Relaxed structures: Rb2KYF6

One point defect at a time was put into Rb2KYF6: F vacancy (site 2 of 3); Xe interstitial. The perfect cell has 40 atoms. Its lattice was held, and the atoms relaxed.

Rb2KYF6 (P21/c), relaxed in HSE06:
{"group": "P2_1/c", "cell": {"a": 6.525, "b": 6.699, "c": 11.307, "beta": 124.91}, "sites": [["F", "4e", 0.1919, 0.1854, 0.4582], ["F", "4e", 0.2636, 0.7379, 0.4441], ["F", "4e", 0.3677, 0.0396, 0.2761], ["K", "2a", 0, 0, 0], ["Rb", "4e", 0.2349, 0.0438, 0.7479], ["Y", "2d", 0.5, 0, 0.5]]}

Rb2KYF6 (P21/c), relaxed in r2SCAN:
{"group": "P2_1/c", "cell": {"a": 6.47, "b": 6.648, "c": 11.191, "beta": 124.9}, "sites": [["F", "4e", 0.1893, 0.1866, 0.4582], ["F", "4e", 0.2629, 0.7354, 0.4453], ["F", "4e", 0.3645, 0.0378, 0.2735], ["K", "2a", 0, 0, 0], ["Rb", "4e", 0.2345, 0.0455, 0.7482], ["Y", "2d", 0.5, 0, 0.5]]}

A neutral Xe interstitial in Rb2KYF6 (P21/c), 40-atom cell, relaxed in HSE06:
41
Lattice="6.5252 6.6994 0.0037 -6.5252 6.6994 -0.0037 -6.4765 0 9.268" pbc="T T T"
F -1.625 2.106 0.082
Y 3.14 3.372 0.111
F 1.344 11.26 0.063
F 1.855 8.339 0.311
F 4.292 5.19 0.364
K -0.127 6.638 0.438
Rb -3.628 6.565 1.802
F -3.226 3.589 2.055
Rb 3.503 7.29 2.232
F -3.562 9.459 2.15
Rb -0.016 9.974 2.182
Rb 0.031 3.236 2.396
F -6.434 6.694 2.462
F 1.071 5.865 2.811
F -1.181 7.517 3.12
K -3.375 3.642 4.636
F -6.398 4.521 4.64
F -0.965 4.71 4.641
F -4.176 6.209 4.634
Y 0.12 6.584 4.63
Y -6.321 6.691 4.635
F -8.197 7.806 4.632
F 1.518 8.243 4.598
K -3.014 8.454 4.633
F -5.509 8.681 4.636
Xe -3.024 11.565 4.629
F -1.168 7.533 6.138
F 1.087 5.891 6.452
F -6.423 6.697 6.808
Rb -6.47 9.948 6.88
Rb -9.506 7.276 7.05
Rb -6.527 3.282 7.102
F -3.529 9.461 7.119
F -3.174 3.578 7.213
Rb -3.6 6.562 7.462
K -0.08 6.641 8.844
F -8.705 5.181 8.897
F -11.147 8.341 8.966
F -5.132 4.559 9.198
F -8.1 8.805 9.187
Y -3.341 10.068 9.162

A neutral Xe interstitial in Rb2KYF6 (P21/c), 40-atom cell, relaxed in PBEsol:
41
Lattice="6.4479 6.6295 0.0035 -6.4479 6.6295 -0.0035 -6.4 0 9.1571" pbc="T T T"
F -1.603 2.093 0.081
Y 3.092 3.355 0.13
F 1.295 11.158 0.064
F 1.803 8.261 0.294
F 4.227 5.174 0.378
K -0.147 6.573 0.464
Rb -3.609 6.503 1.774
F -3.199 3.562 2.031
Rb -0.022 9.876 2.138
Rb 3.453 7.246 2.211
F -3.515 9.353 2.159
Rb 0.021 3.172 2.369
F -6.381 6.615 2.414
F 1.09 5.761 2.762
F -1.145 7.426 3.064
F 1.566 8.113 4.548
K -3.349 3.611 4.581
F -6.267 4.435 4.584
F -0.944 4.622 4.584
F -4.108 6.147 4.578
Y 0.144 6.485 4.575
Y -6.252 6.609 4.579
F -8.096 7.773 4.576
K -2.951 8.367 4.578
F -5.422 8.586 4.581
Xe -2.937 11.465 4.572
F -1.132 7.439 6.087
F 1.106 5.782 6.39
F -6.37 6.617 6.745
Rb -6.405 9.814 6.796
Rb -6.457 3.255 7.035
Rb -9.406 7.234 6.957
F -3.482 9.355 6.999
F -3.141 3.552 7.126
Rb -3.582 6.499 7.379
K -0.101 6.577 8.704
F -8.616 5.165 8.774
F -11.046 8.265 8.87
Y -3.313 9.982 9.032
F -5.102 4.528 9.085
F -8.002 8.719 9.08

A neutral Xe interstitial in Rb2KYF6 (P21/c), 40-atom cell, relaxed in r2SCAN:
41
Lattice="6.4698 6.6475 0.0082 -6.4698 6.6475 -0.0082 -6.4151 0 9.1703" pbc="T T T"
F -1.642 2.068 0.057
F 1.314 11.224 0.061
Y 3.089 3.37 0.155
F 1.77 8.314 0.292
F 4.273 5.163 0.426
K -0.161 6.594 0.485
Rb -3.607 6.522 1.764
F -3.181 3.587 2.014
Rb -0.051 9.936 2.121
Rb 3.457 7.287 2.218
F -3.527 9.365 2.181
Rb -0.023 3.154 2.361
F -6.418 6.625 2.41
F 1.106 5.751 2.767
F -1.123 7.44 3.06
K -3.379 3.62 4.587
F -6.219 4.444 4.586
F -0.968 4.635 4.594
F -4.109 6.169 4.583
Y 0.157 6.483 4.585
Y -6.261 6.632 4.583
F -8.094 7.843 4.579
F 1.599 8.109 4.571
K -2.941 8.378 4.585
F -5.42 8.609 4.581
Xe -2.888 11.494 4.579
F -1.112 7.451 6.11
F 1.12 5.768 6.405
F -6.401 6.633 6.756
Rb -6.462 9.812 6.815
Rb -9.449 7.276 6.962
F -3.498 9.365 6.991
Rb -6.485 3.286 7.057
F -3.133 3.576 7.156
Rb -3.577 6.517 7.4
F -8.608 5.156 8.737
K -0.108 6.596 8.698
F -4.649 1.669 8.901
Y -3.328 10.015 9.025
F -5.105 4.573 9.107
F -8.06 8.713 9.108
